Computed properties of MgLiCuSnSTe3 (P1)

This crystal was built from MgCu2SiSTe3 (Cm) by replacing 50% of the Cu by Li in an ordered pattern, then replacing Si by Sn.

Structure relaxed by HSE06 in the program VASP. Also run on that structure: G0W0@r2SCAN (VASP). Relaxed separately: r2SCAN (VASP).

Computing times, on virtual CPUs of a shared Intel Xeon server
Method | k-points | One run
HSE06 (VASP) | 2×2×2 | not given
r2SCAN (VASP) | 5×5×5 | not given
rSCAN (GPAW) | 5×5×5 | 11 min on 8 CPUs
LMBJ (VASP) | 5×5×5 | not given
r2SCANh (VASP) | 3×3×3 | not given
G0W0@r2SCAN (VASP) | 2×2×2 | not given
evGW@r2SCAN (VASP) | 2×2×2 | not given
One run is the wall time to compute the 8-atom cell from scratch, at fixed geometry with those k-points, plus any analysis of its bands, orbitals and charges, which differs between methods. Semilocal runs correct the energies, forces and stresses of HSE06 (VASP) for a coarse k-mesh, and a single run's time leaves them out.

The G0W0@r2SCAN gap is rough, as its basis and k-mesh aren't fully converged. Spin-orbit coupling is left out of the properties listed below, though the crystal holds Te. The formation energy's elemental references include the S8 molecule. Optical values are for the mean permittivity over polarisations, from direct transitions, broadened by 0.1 eV or more, and lack excitons, local fields and phonons. They have a k-mesh of their own (8×8×8), which can leave them a few per cent off. For G0W0@r2SCAN they come from the transitions of r2SCAN, all moved by the difference between the direct gaps, which can jump by a few tenths of an eV where that gap changes its k-point or its bands. For HSE06 they come from its own bands, often on a coarser mesh. The onset of absorption is not the band gap. In tests on known crystals, it was typically 23% too low in PBEsol and 8% too low in r2SCAN, but 9% too high with the hybrid HSE06. The HSE06 k-mesh is coarse, which can put its gap about 0.1 eV off.

Property | HSE06 | G0W0@r2SCAN | r2SCAN
Band gap (eV) | 1.44 | 1.32 | 0.80
Formation energy (eV/atom) | −0.678 | n/a | −0.673
Volume per atom (Å³) | 28.45 | n/a | 28.41
Onset of strong absorption (10 per μm), in eV | 2.30 | 1.94 | 1.52

In HSE06 the gap is nearly direct; the valence edge is mainly Te p and Cu d. evGW@r2SCAN tends to overestimate gaps. The self-consistent evGW@r2SCAN in the program VASP gives a band gap of 1.55 eV.

At 0 K, the machine-learned potential SevenNet-0 finds no imaginary vibration in a supercell of 64 atoms.

The crystal is triclinic (P1). Its primitive cell in JSON:
{"lattice_angstrom": [[4.2826, -4.3598, 0.024], [4.3003, 4.3764, -0.0602], [-4.1991, -0.0628, 6.0892]], "species": ["Mg", "Sn", "S", "Li", "Cu", "Te", "Te", "Te"], "fractional": [[0.4615, 0.4607, 0.4506], [0.9992, 0.0016, 0.4702], [0.1199, 0.1013, 0.2271], [0.7886, 0.22, 0.0027], [0.2246, 0.7765, 0.9966], [0.6, 0.616, 0.1903], [0.8733, 0.3859, 0.7425], [0.3657, 0.8708, 0.7403]]}